Relaxed structures: SrTiO3

In SrTiO3, one Ti atom in 8 was replaced by Ni, Zr or Ta. All runs used one cell of 40 atoms, in which the atoms and the lattice relaxed.

Zr substituting for Ti in SrTiO3 (Pm-3m), 1 in 8, relaxed in PBEsol (Quantum ESPRESSO):
{"group": "Pm-3m", "cell": {"a": 7.846}, "sites": [["O", "6e", 0, 0, 0.2588], ["O", "6f", 0.2509, 0.5, 0.5], ["O", "12h", 0, 0.2513, 0.5], ["Sr", "8g", 0.2534, 0.2534, 0.2534], ["Ti", "1b", 0.5, 0.5, 0.5], ["Ti", "3c", 0, 0.5, 0.5], ["Ti", "3d", 0, 0, 0.5], ["Zr", "1a", 0, 0, 0]]}
